Orthorhombic BaSrPd2Ge6 from first principles

BaSrPd2Ge6 was built from BaPdGe3 (I4mm) by replacing 50% of the Ba by Sr in an ordered pattern.

How was it computed?
Structure relaxed by PBEsol in our DFT code. Relaxed separately: the hybrid HSE06 (our DFT code), the machine-learned potential SevenNet-l3i5 and r2SCAN (our DFT code).

Computing times, on virtual CPUs of a shared AMD EPYC server
Method | k-points | One run
PBEsol (our DFT code) | 6×6×5 | 68 s on 1 CPU
SCAN+rVV10 (VASP) | 6×6×5 | not given
r2SCAN (our DFT code) | 6×6×5 | 81 s on 1 CPU
HSE06 (our DFT code) | 6×6×5 | 74 s on 8 CPUs
SevenNet-l3i5 | n/a | under 1 s on 1 CPU
One run is the wall time to compute the 10-atom cell from scratch, at fixed geometry with those k-points, plus any analysis of its bands, orbitals and charges, which differs between methods.

HSE06 tends to make a metal's bands too wide and its moments too large, so a GGA is often nearer to measurement. The density of states is a broadened average over interpolated bands, and can be 20% or more from the value at the Fermi level itself.

Where are the atoms?
data_BaSrPd2Ge6
_symmetry_space_group_name_H-M 'Amm2'
_symmetry_Int_Tables_number 38
_cell_length_a 6.362
_cell_length_b 6.368
_cell_length_c 10.211
_cell_angle_alpha 90
_cell_angle_beta 90
_cell_angle_gamma 90
loop_
_atom_site_label
_atom_site_fract_x
_atom_site_fract_y
_atom_site_fract_z
Ge1 0 0 0.3996
Ge2 0.5 0 0.8967
Ge3 0.2471 0.2473 0.2519
Pd1 0.5 0 0.1425
Pd2 0 0 0.645
Sr1 0 0 0.9975
Ba1 0.5 0 0.4997

What does the calculation predict?
Property | Method and value
Formation energy (eV/atom) | PBEsol gives −0.628, HSE06 gives −0.601, SevenNet-l3i5 gives −0.549, r2SCAN gives −0.573
Volume per atom (Å³) | PBEsol gives 20.69, HSE06 gives 21.15, SevenNet-l3i5 gives 21.91, r2SCAN gives 21.25
Bulk modulus (GPa) | PBEsol gives 81, SevenNet-l3i5 gives 62, r2SCAN gives 77
Density of states within 0.4 eV of E_F (states/eV per atom) | PBEsol gives 0.34, HSE06 gives 0.29, r2SCAN gives 0.33
Shear modulus (GPa) | PBEsol gives 38, SevenNet-l3i5 gives 17, r2SCAN gives 37
Debye temperature from elasticity (K) | PBEsol gives 283, SevenNet-l3i5 gives 193, r2SCAN gives 279

It has no band gap in PBEsol. It has none in HSE06 either.

What is known of its stability?
At 0 K, PBEsol finds no imaginary vibration at the zone centre.